Relaxed structures: Zn4GeSiO8

A uniaxial stress strained Zn4GeSiO8 along [110]. Positive strain is tensile. The atoms and the rest of the lattice relaxed, so that the only stress is the imposed one.

Zn4GeSiO8 (I-4), -1% uniaxial strain along [110], relaxed in PBE:
{"group": "C2", "cell": {"a": 10.038, "b": 6.666, "c": 7.135, "beta": 134.68}, "sites": [["Ge", "2a", 0, 0.4991, 0], ["O", "4c", 0.0148, 0.6493, 0.22], ["O", "4c", 0.0173, 0.1119, 0.324], ["O", "4c", 0.1927, 0.3872, 0.7084], ["O", "4c", 0.2056, 0.3498, 0.1889], ["Si", "2b", 0, 0.2493, 0.5], ["Zn", "4c", 0.1521, 0.8828, 0.9056], ["Zn", "4c", 0.2487, 0.6198, 0.5964]]}

Zn4GeSiO8 (I-4), +1% uniaxial strain along [110], relaxed in PBE:
{"group": "C2", "cell": {"a": 10.129, "b": 6.587, "c": 7.2, "beta": 134.67}, "sites": [["Ge", "2a", 0, 0.501, 0], ["O", "4c", 0.0173, 0.3491, 0.2207], ["O", "4c", 0.0193, 0.8893, 0.3276], ["O", "4c", 0.1912, 0.6115, 0.709], ["O", "4c", 0.2039, 0.6519, 0.1846], ["Si", "2b", 0, 0.7507, 0.5], ["Zn", "4c", 0.1535, 0.1171, 0.907], ["Zn", "4c", 0.2487, 0.3803, 0.5951]]}

Zn4GeSiO8 (I-4), +2% uniaxial strain along [110], relaxed in PBE:
{"group": "C2", "cell": {"a": 10.118, "b": 6.548, "c": 7.231, "beta": 134.35}, "sites": [["Ge", "2a", 0, 0.5019, 0], ["O", "4c", 0.0176, 0.3488, 0.2199], ["O", "4c", 0.0211, 0.8903, 0.3298], ["O", "4c", 0.1903, 0.6114, 0.7082], ["O", "4c", 0.2033, 0.6532, 0.182], ["Si", "2b", 0, 0.7514, 0.5], ["Zn", "4c", 0.1539, 0.1157, 0.9098], ["Zn", "4c", 0.2464, 0.379, 0.5921]]}

Zn4GeSiO8 (I-4), +2% uniaxial strain along [110], other dimensions held, relaxed in PBE:
{"group": "C2", "cell": {"a": 10.139, "b": 6.626, "c": 7.241, "beta": 134.43}, "sites": [["Ge", "2a", 0, 0.5015, 0], ["O", "4c", 0.018, 0.3487, 0.2198], ["O", "4c", 0.0209, 0.8901, 0.3302], ["O", "4c", 0.1899, 0.6111, 0.7081], ["O", "4c", 0.2027, 0.6529, 0.1816], ["Si", "2b", 0, 0.7511, 0.5], ["Zn", "4c", 0.1527, 0.1166, 0.9077], ["Zn", "4c", 0.2469, 0.3792, 0.594]]}
